Relaxed structures from a DFT study of interstitial Pd in ZrO2 (P42/nmc)

They can include metastable forms and reference structures, such as a clean host or a free molecule. Learned potentials proposed many of the starting structures, and made any amorphous part.

A periodic cell (O40PdZr20, charge +2), relaxed in r2SCAN:
61
Lattice="3.6008 7.2017 -5.2272 3.6008 7.2017 5.2272 7.2017 -3.6008 -5.2272" pbc="T T T"
O 9.924 2.75 -8.091
O 8.138 4.536 -7.59
Zr 9.951 4.493 -6.562
Zr 6.319 4.513 -6.539
O 6.144 6.3 -5.583
O 9.948 2.716 -5.49
O 9.847 6.308 -5.452
O 13.478 9.829 -5.508
O 6.28 2.721 -5.433
O 8.1 0.994 -5.077
O 4.464 4.432 -5.065
O 8.122 4.474 -5.046
O 11.644 8.113 -5.039
O 7.859 8.091 -4.687
Zr 7.991 -0.772 -4.077
Zr 4.4 6.178 -4.06
Zr 4.562 2.736 -3.865
Zr 8.119 2.719 -3.93
Zr 8.255 6.14 -3.922
Zr 11.743 6.351 -3.905
Zr 11.767 9.877 -3.939
Zr 8.262 10.028 -3.895
Pd 6.24 8.094 -3.43
O 6.306 6.127 -3.068
O 6.288 10.073 -3.101
O 2.727 2.65 -2.91
O 9.894 2.678 -2.865
O 6.347 -0.94 -2.832
O 6.348 2.704 -2.821
O 9.936 6.322 -2.822
O 9.994 9.937 -2.842
O 8.106 0.898 -2.464
O 4.504 4.48 -2.417
O 8.114 4.515 -2.395
O 11.76 8.109 -2.449
O 8.128 11.688 -2.417
O 4.555 0.886 -2.164
O 4.686 8.077 -2.215
O 8.143 8.273 -2.047
Zr 2.699 0.894 -1.377
Zr 6.312 11.703 -1.38
Zr 6.416 0.87 -1.344
Zr 6.297 4.439 -1.325
Zr 2.726 4.501 -1.314
Zr 9.921 4.53 -1.272
Zr 10.003 8.173 -1.33
Zr 6.402 8.092 -0.879
O 2.498 2.691 -0.391
O 6.205 2.66 -0.23
O 6.319 6.195 -0.223
O 9.842 6.396 -0.244
O 6.229 9.978 -0.236
O 4.463 4.496 0.192
O 8.129 4.45 0.224
O 0.59 0.901 0.316
O 4.516 8.114 0.334
O 7.992 8.091 0.526
Zr 4.479 6.298 1.324
Zr 8.125 6.194 1.366
O 6.307 6.3 2.329
O 4.478 8.067 2.886

A periodic cell (O40PdZr20, charge +2, atomic moments summing to 1.9 μB), relaxed in r2SCAN:
61
Lattice="3.6008 7.2017 -5.2272 3.6008 7.2017 5.2272 7.2017 -3.6008 -5.2272" pbc="T T T"
O 9.902 2.729 -8.102
O 8.104 4.497 -7.632
Zr 9.919 4.477 -6.575
Zr 6.317 4.499 -6.545
O 6.253 6.283 -5.569
O 6.248 2.701 -5.499
O 9.929 2.713 -5.484
O 9.886 6.286 -5.478
O 13.548 9.884 -5.496
O 8.058 0.979 -5.076
O 4.465 4.432 -5.078
O 8.117 4.457 -5.061
O 11.666 8.137 -5.028
O 8.045 8.095 -4.853
Zr 8.001 -0.724 -4.002
Zr 4.415 6.125 -4.007
Zr 8.221 6.155 -3.968
Zr 8.203 10.06 -3.996
Zr 4.544 2.695 -3.893
Zr 8.126 2.712 -3.936
Zr 11.72 6.379 -3.909
Zr 11.718 9.898 -3.937
Pd 6.285 8.105 -3.54
O 6.315 6.025 -3.027
O 6.303 10.183 -3.042
O 6.315 -0.944 -2.852
O 2.701 2.637 -2.915
O 9.898 2.638 -2.871
O 6.335 2.763 -2.88
O 9.91 6.35 -2.852
O 9.916 9.857 -2.885
O 8.056 0.916 -2.425
O 4.462 4.469 -2.434
O 8.171 4.484 -2.411
O 11.717 8.103 -2.415
O 8.163 11.729 -2.436
O 4.557 0.94 -2.298
O 4.628 8.067 -2.188
O 7.982 8.114 -2.223
Zr 2.716 0.905 -1.386
Zr 6.307 4.478 -1.387
Zr 9.903 8.134 -1.354
Zr 6.324 11.713 -1.388
Zr 6.344 0.886 -1.307
Zr 2.7 4.517 -1.325
Zr 9.896 4.509 -1.287
Zr 6.307 8.09 -0.916
O 2.651 2.725 -0.351
O 6.242 2.709 -0.276
O 9.919 6.325 -0.255
O 6.329 6.213 -0.215
O 6.241 9.97 -0.24
O 4.495 4.549 0.154
O 8.135 4.465 0.206
O 0.895 0.907 0.414
O 4.527 8.113 0.375
O 8.077 8.079 0.361
Zr 8.114 6.219 1.323
Zr 4.496 6.292 1.338
O 6.33 6.36 2.327
O 4.469 8.068 2.946

A periodic cell (O40PdZr20, charge +4), relaxed in r2SCAN:
61
Lattice="3.6008 7.2017 -5.2272 3.6008 7.2017 5.2272 7.2017 -3.6008 -5.2272" pbc="T T T"
O 9.908 2.756 -8.1
O 8.088 4.479 -7.685
Zr 6.29 4.464 -6.567
Zr 9.905 4.464 -6.575
O 6.364 6.219 -5.582
O 6.247 2.69 -5.471
O 9.966 2.694 -5.481
O 9.839 6.333 -5.493
O 13.656 9.943 -5.498
O 8.036 0.978 -5.153
O 8.177 4.393 -5.163
O 4.492 4.413 -5.094
O 11.701 8.18 -5.088
O 4.817 8.085 -4.643
O 7.808 8.106 -4.629
Zr 8.204 6.076 -4.067
Zr 8 -0.695 -4.048
Zr 8.105 2.689 -3.983
Zr 4.401 6.077 -4.003
Zr 11.706 6.44 -3.872
Zr 11.681 9.891 -3.903
Zr 4.553 2.692 -3.837
Pd 6.308 8.091 -3.315
O 6.313 6.129 -3.07
O 6.29 10.051 -3.042
O 6.349 -0.981 -2.859
O 2.694 2.659 -2.873
O 9.847 6.39 -2.861
O 9.874 9.835 -2.862
O 6.364 2.7 -2.841
O 9.854 2.704 -2.844
O 8.138 0.881 -2.515
O 4.504 4.481 -2.461
O 8.078 4.516 -2.525
O 8.103 11.725 -2.466
O 11.702 8.123 -2.445
O 4.563 0.962 -2.169
O 4.751 8.031 -2.088
O 7.849 8.142 -2.072
Zr 6.427 0.879 -1.396
Zr 9.783 4.511 -1.402
Zr 2.707 0.895 -1.324
Zr 6.289 4.44 -1.325
Zr 2.709 4.511 -1.347
Zr 9.886 8.115 -1.341
Zr 6.326 11.751 -1.314
Zr 6.299 8.104 -0.675
O 6.17 2.652 -0.255
O 2.696 2.776 -0.324
O 9.962 6.253 -0.256
O 6.381 6.176 -0.172
O 6.249 10.021 -0.148
O 8.109 4.402 0.13
O 4.531 4.591 0.127
O 4.471 8.146 0.452
O 8.131 8.051 0.459
Zr 4.58 2.925 1.21
Zr 8.098 6.14 1.329
Zr 4.453 6.3 1.378
O 6.309 6.387 2.329
O 4.447 8.103 3.049

A periodic cell (O40PdZr20), relaxed in r2SCAN:
61
Lattice="3.6008 7.2017 -5.2272 3.6008 7.2017 5.2272 7.2017 -3.6008 -5.2272" pbc="T T T"
O 9.772 2.661 -8.039
O 8.078 4.514 -7.64
Zr 6.324 4.474 -6.541
Zr 9.858 4.462 -6.548
O 6.489 6.301 -5.716
O 6.272 2.683 -5.486
O 9.955 2.689 -5.461
O 9.913 6.221 -5.454
O 13.427 9.837 -5.455
O 8.125 0.919 -4.965
O 8.128 4.415 -5.02
O 4.516 4.51 -5.05
O 8.341 8.11 -4.918
O 11.593 8.087 -4.936
Pd 6.188 7.891 -3.995
Zr 11.635 9.922 -3.984
Zr 8.137 9.954 -3.958
Zr 8.036 -0.82 -3.905
Zr 4.521 2.724 -3.936
Zr 8.114 2.694 -3.868
Zr 4.293 6.18 -3.871
Zr 8.19 6.178 -3.946
Zr 11.686 6.319 -3.886
O 6.283 5.86 -3.1
O 2.698 2.624 -2.925
O 9.927 2.639 -2.862
O 6.296 2.752 -2.89
O 9.887 9.861 -2.868
O 6.305 10.067 -2.884
O 6.304 -0.929 -2.817
O 9.902 6.256 -2.816
O 4.582 0.924 -2.383
O 8.168 4.426 -2.369
O 4.388 4.458 -2.39
O 8.169 11.733 -2.411
O 8.075 0.925 -2.345
O 8.045 8.046 -2.293
O 11.67 8.021 -2.333
O 4.496 7.961 -2.209
Zr 2.767 0.895 -1.49
Zr 6.286 4.515 -1.406
Zr 6.35 11.719 -1.385
Zr 2.64 4.491 -1.274
Zr 9.85 8.115 -1.335
Zr 6.316 0.877 -1.232
Zr 9.909 4.521 -1.235
Zr 6.28 8.177 -1.173
O 6.306 6.293 -0.388
O 2.694 2.664 -0.329
O 6.346 2.745 -0.283
O 6.269 9.985 -0.25
O 9.851 6.381 -0.228
O 4.513 4.492 0.205
O 8.12 4.521 0.23
O 8.028 8.134 0.283
O 0.532 0.906 0.42
O 4.573 8.113 0.353
Zr 4.496 6.286 1.274
Zr 8.136 6.304 1.28
O 6.323 6.392 2.204
O 4.484 8.059 2.958

A periodic cell (O40PdZr20, charge +1, atomic moments summing to 1 μB), relaxed in r2SCAN:
61
Lattice="3.6008 7.2017 -5.2272 3.6008 7.2017 5.2272 7.2017 -3.6008 -5.2272" pbc="T T T"
O 9.783 2.633 -8.01
O 8.093 4.496 -7.648
Zr 6.347 4.42 -6.527
Zr 9.872 4.458 -6.531
O 6.621 6.264 -5.788
O 9.957 2.665 -5.468
O 6.285 2.648 -5.447
O 9.906 6.226 -5.441
O 13.433 9.847 -5.438
O 8.147 4.382 -5.006
O 4.538 4.521 -5.027
O 8.157 0.886 -4.942
O 11.602 8.092 -4.93
O 8.352 8.103 -4.822
Pd 6.239 8.033 -4.282
Zr 8.197 6.143 -3.952
Zr 11.659 9.925 -3.965
Zr 4.535 2.707 -3.943
Zr 8.098 2.653 -3.871
Zr 11.673 6.32 -3.893
Zr 8.171 9.976 -3.868
Zr 8.001 -0.821 -3.825
Zr 4.277 6.181 -3.849
O 6.26 6.161 -3.12
O 2.703 2.649 -2.923
O 6.302 2.781 -2.867
O 6.294 10.097 -2.87
O 6.269 -0.919 -2.785
O 9.892 2.649 -2.84
O 9.891 6.274 -2.807
O 9.923 9.863 -2.821
O 4.601 0.952 -2.405
O 4.426 4.49 -2.379
O 8.116 4.505 -2.382
O 8.178 11.738 -2.389
O 8.049 0.918 -2.32
O 4.494 8.049 -2.269
O 11.675 7.994 -2.31
O 8.039 8.117 -2.289
Zr 2.745 0.83 -1.645
Zr 6.275 4.482 -1.378
Zr 6.344 11.701 -1.358
Zr 2.647 4.438 -1.254
Zr 9.846 8.082 -1.328
Zr 6.305 0.877 -1.205
Zr 9.88 4.505 -1.25
Zr 6.274 8.151 -1.2
O 6.277 6.276 -0.406
O 2.679 2.553 -0.316
O 6.322 2.751 -0.242
O 9.866 6.346 -0.206
O 6.282 9.961 -0.246
O 4.464 4.466 0.221
O 8.117 4.506 0.214
O 4.536 8.107 0.31
O 8.031 8.109 0.275
O 0.578 0.88 0.431
Zr 4.44 6.28 1.254
Zr 8.145 6.283 1.265
O 6.308 6.411 2.141
O 4.442 8.06 2.898

A periodic cell (O40PdZr20, charge +3, atomic moments summing to 0.9 μB), relaxed in r2SCAN:
61
Lattice="3.6008 7.2017 -5.2272 3.6008 7.2017 5.2272 7.2017 -3.6008 -5.2272" pbc="T T T"
O 9.885 2.714 -8.096
O 8.083 4.479 -7.671
Zr 6.288 4.487 -6.559
Zr 9.877 4.451 -6.576
O 6.363 6.254 -5.568
O 6.246 2.686 -5.485
O 9.952 2.698 -5.464
O 9.899 6.273 -5.484
O 13.622 9.932 -5.483
O 8.056 0.966 -5.099
O 4.498 4.437 -5.074
O 8.134 4.41 -5.119
O 11.679 8.162 -5.041
O 8.074 8.098 -4.809
O 4.769 8.1 -4.666
Zr 8.21 6.122 -4.061
Zr 7.979 -0.712 -3.994
Zr 8.094 2.696 -3.955
Zr 4.398 6.109 -3.978
Zr 8.193 10.074 -4.029
Zr 4.543 2.69 -3.872
Zr 11.709 6.422 -3.869
Zr 11.684 9.907 -3.921
Pd 6.339 8.105 -3.377
O 6.319 6.125 -3.057
O 6.29 10.081 -3.051
O 6.311 -0.957 -2.851
O 2.703 2.669 -2.88
O 6.334 2.713 -2.854
O 9.861 6.359 -2.853
O 9.888 9.844 -2.873
O 9.854 2.682 -2.841
O 8.097 4.505 -2.488
O 8.087 0.883 -2.442
O 4.495 4.492 -2.444
O 11.695 8.102 -2.409
O 8.104 11.714 -2.441
O 4.546 0.919 -2.269
O 4.615 8.021 -2.074
O 7.896 8.148 -2.147
Zr 6.296 4.473 -1.351
Zr 9.799 4.516 -1.368
Zr 2.716 0.9 -1.332
Zr 6.348 0.878 -1.324
Zr 2.706 4.505 -1.329
Zr 9.888 8.117 -1.338
Zr 6.312 11.748 -1.33
Zr 6.263 8.103 -0.783
O 2.735 2.743 -0.332
O 6.24 2.709 -0.269
O 6.355 6.197 -0.188
O 9.967 6.277 -0.25
O 6.25 10.009 -0.185
O 4.519 4.57 0.144
O 8.132 4.448 0.161
O 8.097 8.063 0.397
O 4.546 8.125 0.496
Zr 8.085 6.194 1.338
Zr 4.457 6.275 1.373
O 6.301 6.335 2.345
O 4.457 8.086 3.063

A periodic cell (O40PdZr20), relaxed in r2SCAN:
61
Lattice="3.6008 7.2017 -5.2272 3.6008 7.2017 5.2272 7.2017 -3.6008 -5.2272" pbc="T T T"
O 9.794 2.624 -8.04
O 8.179 4.495 -7.698
Zr 6.471 4.372 -6.63
Zr 9.905 4.497 -6.478
O 6.816 6.299 -5.737
O 6.246 2.693 -5.485
O 9.955 2.659 -5.482
O 9.872 6.302 -5.483
O 13.288 9.933 -5.521
O 8.089 0.916 -4.961
O 8.162 4.399 -5.017
O 8.183 8.192 -4.984
O 11.694 8.058 -4.949
O 4.269 4.493 -4.795
Zr 8.116 6.298 -4.012
Zr 11.7 9.945 -4.034
Zr 8.077 -0.889 -3.931
Zr 4.537 2.669 -3.947
Zr 8.152 2.68 -3.87
Zr 11.722 6.296 -3.835
Zr 8.063 9.908 -3.831
Zr 4.392 6.286 -3.711
O 6.317 6.274 -3.014
O 6.31 2.749 -2.888
O 9.975 2.695 -2.891
O 9.86 6.316 -2.875
O 9.965 9.857 -2.885
O 6.327 -0.897 -2.842
O 2.785 2.716 -2.821
O 6.224 9.855 -2.821
O 4.571 0.91 -2.42
O 8.123 4.49 -2.417
O 8.088 8.116 -2.383
O 8.106 0.941 -2.348
O 4.473 7.996 -2.262
O 11.697 7.974 -2.314
O 4.502 4.574 -2.246
O 8.102 11.425 -2.236
Zr 6.331 0.9 -1.277
Zr 2.85 1.028 -1.327
Zr 2.671 4.487 -1.292
Zr 6.336 4.493 -1.341
Zr 9.87 4.57 -1.33
Zr 6.314 8.109 -1.323
Zr 9.892 8.093 -1.336
Zr 6.253 11.624 -1.236
Pd 8.367 13.464 -1.085
O 6.207 6.316 -0.38
O 6.413 2.716 -0.296
O 2.689 2.711 -0.178
O 9.908 6.329 -0.243
O 6.252 9.833 -0.205
O 8.062 4.585 0.193
O 8.082 8.082 0.213
O 4.545 4.446 0.321
O 4.419 8.115 0.319
O 0.812 0.89 0.408
Zr 4.51 6.284 1.185
Zr 8.15 6.319 1.306
O 6.302 6.259 2.189
O 4.536 8.335 2.961

A periodic cell (O96PdZr48, charge +2), relaxed in r2SCAN:
145
Lattice="0 -7.2017 10.4544 7.2017 -10.8025 0 7.2017 10.8025 0" pbc="T T T"
O 7.955 -6.162 0.194
O 4.369 -2.704 0.235
O 8.054 0.885 0.23
O 8.003 4.422 0.249
O 7.981 7.957 0.189
O 4.441 -6.303 0.253
O 11.634 -2.731 0.305
O 7.979 -2.636 0.295
O 11.701 0.886 0.253
O 4.359 4.46 0.264
O 7.721 -9.918 0.35
O 4.115 0.9 0.489
Zr 7.94 -7.938 1.137
Zr 0.738 -1.082 1.149
Zr 4.505 -4.532 1.284
Zr 11.69 -4.515 1.299
Zr 8.094 -4.418 1.334
Zr 4.625 -1.037 1.324
Zr 8.16 -0.876 1.346
Zr 11.701 -0.919 1.302
Zr 8.18 2.658 1.311
Zr 11.713 2.693 1.28
Zr 8.094 6.204 1.319
Zr 4.657 2.794 1.4
Pd 2.541 0.886 1.786
O 9.836 -7.936 2.108
O 2.65 -1.091 2.119
O 2.713 -4.449 2.322
O 6.28 -4.435 2.344
O 9.933 2.706 2.347
O 6.275 6.227 2.345
O 6.286 -8.14 2.353
O 9.897 -4.527 2.373
O 6.345 -0.866 2.378
O 9.92 -0.913 2.38
O 13.491 -0.883 2.363
O 6.414 2.767 2.392
O 8.066 -6.276 2.837
O 0.861 -2.74 2.823
O 4.527 -6.28 2.86
O 8.127 -2.699 2.896
O 11.716 -2.72 2.884
O 4.519 -2.62 2.885
O 8.152 0.908 2.855
O 11.717 0.882 2.869
O 4.5 4.422 2.905
O 8.162 4.548 2.874
O 8.266 -9.919 3.086
O 4.573 1.058 3.095
Zr 6.303 -9.908 3.895
Zr 2.74 -6.315 3.916
Zr 6.311 -6.316 3.942
Zr 9.862 -6.229 3.896
Zr 2.666 -2.764 3.874
Zr 9.927 -2.676 3.93
Zr 13.508 -2.687 3.925
Zr 9.944 0.904 3.932
Zr 6.337 4.514 3.945
Zr 6.312 -2.708 3.959
Zr 6.39 0.907 3.971
Zr 2.827 0.913 4.337
O 2.758 -4.514 4.922
O 9.961 2.7 4.938
O 6.383 -11.684 4.966
O 6.394 -8.133 4.956
O 9.967 -7.998 5.019
O 6.357 -4.513 4.96
O 9.913 -4.484 4.971
O 13.55 -4.476 4.958
O 2.791 -0.991 4.99
O 6.313 -0.881 4.997
O 9.938 -0.887 4.98
O 6.31 2.704 5.007
O 0.94 -2.713 5.447
O 4.562 -9.903 5.459
O 4.565 -6.321 5.501
O 8.126 -6.289 5.47
O 11.78 -6.249 5.499
O 4.595 -2.74 5.506
O 8.122 -2.683 5.494
O 11.736 -2.679 5.482
O 8.138 0.91 5.473
O 8.114 4.495 5.47
O 8.254 -9.907 5.634
O 4.489 0.899 5.673
Zr 4.497 -8.123 6.525
Zr 0.873 -4.508 6.523
Zr 4.513 -4.517 6.53
Zr 8.128 -4.477 6.52
Zr 11.717 -4.47 6.539
Zr 8.093 -0.884 6.533
Zr 11.682 -0.89 6.531
Zr 8.066 2.708 6.539
Zr 8.088 -11.759 6.555
Zr 8.119 -8.068 6.559
Zr 11.724 -8.006 6.577
Zr 4.505 -0.976 6.594
O 2.696 -8.065 7.5
O 2.701 -4.538 7.49
O 6.287 -11.678 7.577
O 9.886 -11.725 7.601
O 6.313 -8.068 7.576
O 9.921 -8.125 7.618
O 6.325 -4.535 7.591
O 9.918 -4.493 7.578
O 13.49 -4.494 7.575
O 6.313 -0.958 7.607
O 9.891 -0.895 7.574
O 6.295 2.705 7.614
O 8.069 -13.496 8.051
O 4.472 -9.872 8.076
O 0.853 -6.301 8.078
O 8.146 -6.311 8.071
O 11.689 -6.313 8.1
O 4.477 -2.734 8.113
O 8.091 -2.734 8.106
O 11.679 -2.667 8.079
O 8.069 0.882 8.053
O 8.077 -9.884 8.175
O 4.507 -6.301 8.178
O 4.484 0.826 8.176
Zr 6.274 -13.433 9.108
Zr 2.658 -9.943 9.117
Zr 6.275 -9.872 9.132
Zr 2.664 -6.306 9.052
Zr 6.377 -6.306 9.065
Zr 6.29 -2.759 9.143
Zr 2.659 -2.68 9.135
Zr 9.896 -2.725 9.129
Zr 6.28 0.799 9.127
Zr 9.9 -9.906 9.159
Zr 9.934 -6.325 9.153
Zr 13.502 -6.322 9.173
O 2.383 -8.114 10.02
O 2.32 -4.506 10.001
O 6.218 -15.23 10.153
O 9.817 -11.689 10.215
O 6.168 -11.645 10.168
O 13.415 -8.202 10.176
O 9.885 -8.102 10.232
O 6.095 -8.037 10.19
O 6.117 -4.59 10.221
O 9.882 -4.525 10.196
O 6.18 -0.988 10.192
O 9.82 -0.945 10.174

A periodic cell (O96PdZr48, charge +4), relaxed in r2SCAN:
145
Lattice="0 -7.2017 10.4544 7.2017 -10.8025 0 7.2017 10.8025 0" pbc="T T T"
O 4.598 -6.39 0.222
O 8.107 -6.163 0.175
O 4.498 -2.843 0.166
O 8.039 0.905 0.193
O 11.768 0.898 0.193
O 8.013 4.417 0.221
O 4.508 4.648 0.172
O 8.128 7.978 0.174
O 7.995 -2.614 0.266
O 11.813 -2.617 0.268
O 1.211 0.9 0.548
O 4.212 0.91 0.556
Zr 8.003 -7.855 1.205
Zr 0.792 -1.136 1.218
Zr 4.599 -1.147 1.194
Zr 4.608 2.954 1.206
Zr 4.512 -4.617 1.277
Zr 8.099 -4.387 1.291
Zr 11.706 -4.385 1.299
Zr 8.103 -0.857 1.318
Zr 11.687 -0.862 1.321
Zr 8.108 2.665 1.31
Zr 11.702 2.658 1.309
Zr 8.092 6.194 1.272
Pd 2.708 0.904 1.867
O 9.906 -7.938 2.143
O 2.703 -1.057 2.137
O 6.33 -8.181 2.329
O 2.702 -4.551 2.323
O 6.298 -4.507 2.329
O 6.269 -0.825 2.337
O 13.524 -0.834 2.343
O 6.28 2.633 2.329
O 9.903 2.669 2.323
O 6.308 6.303 2.331
O 9.901 -4.455 2.366
O 9.898 -0.877 2.355
O 4.516 -6.354 2.846
O 8.108 -6.311 2.816
O 0.906 -2.697 2.812
O 4.494 -2.701 2.806
O 8.092 0.903 2.842
O 11.71 0.898 2.842
O 4.499 4.499 2.815
O 8.091 4.454 2.848
O 8.085 -2.655 2.852
O 11.713 -2.657 2.857
O 8.352 -9.917 3.099
O 4.253 0.905 3.111
Zr 6.293 -9.904 3.918
Zr 2.703 -6.341 3.886
Zr 6.32 -6.296 3.926
Zr 9.905 -6.21 3.918
Zr 2.7 -2.807 3.905
Zr 6.282 -2.707 3.918
Zr 9.897 -2.657 3.895
Zr 13.517 -2.707 3.925
Zr 6.307 0.895 3.914
Zr 9.9 0.902 3.891
Zr 6.288 4.502 3.928
Zr 2.7 0.878 4.523
O 6.388 -8.113 4.939
O 2.7 -4.555 4.922
O 6.323 -4.499 4.932
O 13.485 -4.502 4.935
O 6.209 2.685 4.938
O 9.902 2.674 4.931
O 6.379 -11.697 4.955
O 9.904 -7.983 5.042
O 9.902 -4.453 4.955
O 6.231 -0.897 4.953
O 9.906 -0.864 4.963
O 2.699 -1.055 5.052
O 4.578 -9.899 5.41
O 8.095 -6.25 5.442
O 11.71 -6.253 5.444
O 0.875 -2.764 5.447
O 4.528 -2.767 5.441
O 8.09 -2.662 5.447
O 11.72 -2.665 5.448
O 8.03 0.903 5.411
O 4.541 -6.329 5.477
O 8.063 4.473 5.478
O 8.139 -9.914 5.659
O 4.46 0.882 5.664
Zr 4.506 -8.126 6.51
Zr 8.093 -8.015 6.55
Zr 0.893 -4.538 6.526
Zr 4.514 -4.542 6.527
Zr 11.696 -4.452 6.49
Zr 8.113 -4.449 6.49
Zr 8.106 -0.88 6.505
Zr 11.699 -0.882 6.504
Zr 8.108 2.678 6.511
Zr 8.08 -11.813 6.574
Zr 11.717 -8.023 6.555
Zr 4.526 -1.019 6.567
O 2.704 -8.04 7.489
O 2.704 -4.536 7.493
O 9.903 -0.899 7.542
O 6.281 -11.723 7.582
O 9.91 -11.686 7.602
O 6.305 -8.055 7.563
O 9.9 -8.122 7.604
O 6.333 -4.521 7.552
O 9.904 -4.492 7.556
O 13.477 -4.522 7.554
O 6.322 -0.915 7.582
O 6.308 2.754 7.562
O 8.104 -13.507 8.048
O 4.498 -9.887 8.017
O 8.145 -6.308 8.04
O 11.663 -6.311 8.04
O 4.506 -2.707 8.047
O 8.113 0.918 8.021
O 8.11 -2.702 8.063
O 11.696 -2.705 8.065
O 8.088 -9.907 8.16
O 0.888 -6.276 8.176
O 4.525 -6.274 8.171
O 4.524 0.919 8.165
Zr 6.385 -6.294 9.047
Zr 13.427 -6.297 9.045
Zr 6.293 -13.482 9.1
Zr 2.705 -9.976 9.091
Zr 6.291 -9.925 9.104
Zr 9.906 -9.855 9.115
Zr 2.707 -6.293 9.096
Zr 9.905 -6.312 9.143
Zr 9.903 -2.756 9.089
Zr 6.314 -2.676 9.101
Zr 2.704 -2.611 9.119
Zr 6.32 0.887 9.107
O 2.74 -8.174 10.044
O 6.124 -4.536 10.149
O 2.707 -4.416 10.059
O 6.484 -15.343 10.152
O 6.301 -11.707 10.16
O 9.904 -11.603 10.224
O 6.122 -8.055 10.152
O 9.904 -8.074 10.232
O 13.694 -8.052 10.156
O 9.905 -4.527 10.193
O 9.904 -1.002 10.166
O 6.325 -0.897 10.161

A periodic cell (O96PdZr48), relaxed in r2SCAN:
145
Lattice="0 -7.2017 10.4544 7.2017 -10.8025 0 7.2017 10.8025 0" pbc="T T T"
O 8.11 -6.297 0.235
O 4.549 -2.749 0.221
O 4.501 4.499 0.248
O 8.104 8.098 0.222
O 4.463 -6.282 0.259
O 8.139 -2.704 0.288
O 11.645 -2.717 0.293
O 4.757 0.926 0.301
O 8.094 0.902 0.263
O 11.7 0.902 0.264
O 8.126 4.52 0.263
O 7.736 -9.898 0.387
Pd 2.593 0.723 1.229
Zr 8.029 -8.015 1.307
Zr 4.503 -4.512 1.313
Zr 8.098 -4.497 1.301
Zr 11.691 -4.508 1.314
Zr 4.597 -0.997 1.28
Zr 8.11 -0.897 1.296
Zr 11.643 -0.9 1.284
Zr 8.099 2.713 1.293
Zr 11.691 2.71 1.294
Zr 4.545 2.757 1.31
Zr 8.091 6.3 1.297
Zr 0.71 -1.018 1.364
O 2.694 -1.289 2.183
O 2.689 -4.474 2.323
O 6.309 -4.532 2.335
O 9.889 -4.549 2.342
O 9.892 2.713 2.311
O 6.287 6.278 2.335
O 6.284 -8.104 2.374
O 9.894 -7.954 2.352
O 6.339 -0.905 2.37
O 9.887 -0.9 2.36
O 13.392 -0.924 2.415
O 6.301 2.704 2.36
O 4.492 -6.293 2.861
O 8.068 -6.303 2.879
O 11.666 -2.756 2.893
O 0.808 -2.725 2.88
O 4.564 -2.744 2.87
O 8.108 -2.727 2.881
O 8.093 0.917 2.868
O 11.682 0.927 2.866
O 4.521 4.513 2.892
O 8.097 4.508 2.871
O 8.102 -10.009 3.017
O 4.475 0.867 2.962
Zr 6.265 -9.895 3.937
Zr 2.696 -6.289 3.905
Zr 6.281 -6.291 3.924
Zr 9.895 -6.278 3.898
Zr 2.695 -2.686 3.861
Zr 6.318 -2.685 3.927
Zr 9.886 -2.698 3.934
Zr 6.3 0.911 3.925
Zr 9.888 0.912 3.901
Zr 6.311 4.512 3.926
Zr 13.448 -2.698 3.951
Zr 2.697 0.972 4.051
O 2.707 -4.501 4.916
O 2.707 -0.887 4.915
O 9.902 2.707 4.905
O 6.308 -11.694 4.989
O 6.3 -8.095 4.976
O 9.898 -8.047 5.009
O 6.294 -4.486 4.956
O 9.895 -4.488 4.963
O 13.506 -4.495 4.97
O 6.295 -0.883 4.968
O 9.904 -0.892 4.959
O 6.304 2.708 4.971
O 4.506 -9.9 5.47
O 4.51 -6.293 5.465
O 8.082 -6.283 5.494
O 11.71 -6.286 5.5
O 0.914 -2.688 5.478
O 4.499 -2.679 5.471
O 8.098 -2.687 5.495
O 11.706 -2.694 5.5
O 4.481 0.931 5.546
O 8.104 0.908 5.477
O 8.101 4.514 5.493
O 8.132 -9.873 5.571
Zr 8.106 -11.699 6.533
Zr 4.542 -8.099 6.498
Zr 0.898 -4.476 6.507
Zr 4.537 -4.478 6.488
Zr 8.113 -4.49 6.535
Zr 11.71 -4.499 6.544
Zr 4.509 -0.894 6.53
Zr 8.114 -0.884 6.525
Zr 11.71 -0.887 6.529
Zr 8.089 2.707 6.51
Zr 8.107 -8.065 6.569
Zr 11.71 -8.064 6.57
O 9.91 -11.699 7.549
O 2.718 -8.04 7.459
O 2.721 -4.51 7.501
O 6.307 -11.698 7.576
O 6.312 -8.099 7.593
O 9.908 -8.101 7.603
O 6.321 -4.465 7.564
O 9.907 -4.486 7.573
O 13.509 -4.505 7.571
O 6.314 -0.882 7.565
O 9.911 -0.883 7.562
O 6.309 2.721 7.593
O 8.109 -13.509 8.081
O 4.512 -9.896 8.066
O 8.112 -9.911 8.143
O 0.901 -6.292 8.132
O 4.569 -6.27 8.054
O 8.119 -6.29 8.107
O 11.695 -6.294 8.111
O 4.511 -2.689 8.085
O 8.116 -2.671 8.102
O 11.704 -2.685 8.099
O 4.508 0.901 8.134
O 8.116 0.928 8.076
Zr 2.766 -6.288 8.962
Zr 6.303 -13.485 9.119
Zr 2.717 -9.916 9.116
Zr 6.304 -9.923 9.129
Zr 9.91 -6.295 9.146
Zr 2.709 -2.7 9.121
Zr 6.316 -2.682 9.121
Zr 6.316 0.887 9.123
Zr 9.91 -9.91 9.163
Zr 6.324 -6.293 9.184
Zr 13.511 -6.294 9.188
Zr 9.91 -2.687 9.152
O 2.862 -8.081 9.989
O 2.702 -4.519 10.096
O 6.231 -15.24 10.18
O 6.336 -11.715 10.182
O 9.897 -11.723 10.169
O 13.439 -8.163 10.209
O 6.343 -8.142 10.194
O 9.905 -8.091 10.2
O 9.898 -4.498 10.175
O 6.366 -4.447 10.174
O 6.294 -0.893 10.182
O 9.894 -0.884 10.171
